CsFe2In9 (Cmmm)

The starting structure is that of KCo2In9 (P6/mmm), with Co replaced by Fe, and K replaced by Cs.

Method
VASP relaxed the atoms and the lattice in PBE, with PBE PAW potentials (Fe_pv, In_d, Cs_sv), a 520 eV cutoff, Gaussian smearing of 0.1 eV and 6×3×2 k-points along the computed cell's own vectors. The spins are collinear and spin–orbit coupling is left out, so no moment has an orbital part. An atom's moment is the part within a sphere round it, so the atoms' moments needn't add up to the cell's. In a test, such moments on V to Ni lay typically 0.2 to 0.4 μB from measured ordered moments. In a test, a search of spin orders like the one below ended with antiparallel spins for three in four known antiferromagnets, and with parallel ones for seven in eight ferromagnets.

Computing times, on virtual CPUs of a shared server
Method | k-points | Work | Runs | Total CPU time
PBE (VASP) | 6×3×2 | 1 cell of 24 atoms, relaxed | 11 | 12 h
A total includes any relaxation, mostly from another method's geometry, and further runs for band edges, spin states, other properties or references, whose cells and meshes can differ.

The PBE formation energy is against the pure elements, each relaxed by the same method, and has no fitted corrections. In a test on known compounds, such values lay typically 0.05 eV per atom from measured enthalpies, and over 0.18 in one case of ten. It doesn't show whether the crystal is stable against other compounds.

Structure
The crystal is orthorhombic (Cmmm). Its 24-atom cell in extended XYZ format, in Å:
24
Lattice="0 0 4.2948 9.0227 0 0 0 15.7944 0" pbc="T T T"
Fe 4.511 2.622 0
Fe 0 5.275 0
Fe 0 10.519 0
Fe 4.511 13.172 0
In 4.511 4.558 2.147
In 2.256 3.949 0
In 4.511 0 0
In 2.85 1.661 2.147
In 0 3.339 2.147
In 7.362 6.236 2.147
In 1.661 6.236 2.147
In 6.767 3.949 0
In 6.172 1.661 2.147
In 0 12.455 2.147
In 6.767 11.846 0
In 0 7.897 0
In 7.362 9.559 2.147
In 4.511 11.236 2.147
In 2.85 14.133 2.147
In 6.172 14.133 2.147
In 2.256 11.846 0
In 1.661 9.559 2.147
Cs 0 0 0
Cs 4.511 7.897 0

Spin moments in μB, in the same order of atoms:
PBE: 1.74 1.74 −1.74 −1.74 −0.03 −0.06 0.00 −0.02 −0.03 −0.02 −0.02 −0.06 −0.02 0.03 0.06 0.00 0.02 0.03 0.02 0.02 0.06 0.02 0.00 0.00

Results
Net spin moment of the 24-atom cell: PBE gives 0.00 μB
Formation energy: PBE gives 0.013 eV/atom
Volume: PBE gives 25.50 Å³ per atom

In PBE the state given has antiparallel spins that cancel, and no gap or one of under 0.1 eV. Its spins started with sizes of 3 μB on Fe. The cell was doubled to hold this order. The crystal was first relaxed from a start with parallel spins, and two other patterns of signs were then tried at that geometry. The lower lay 15 meV per atom of Fe below the first state, so it was relaxed in its turn and is the one given. The first had parallel spins, with a net moment of 5.83 μB for this cell. An order that wasn't tried may lie lower. The relaxation kept the symmetry of the atoms and their starting spins. Any distortions of under 0.02 Å were then averaged out. The crystal started in the space group P6/mmm and ended in Cmmm. That change may belong to this one state at 0 K, and need not be seen in a sample.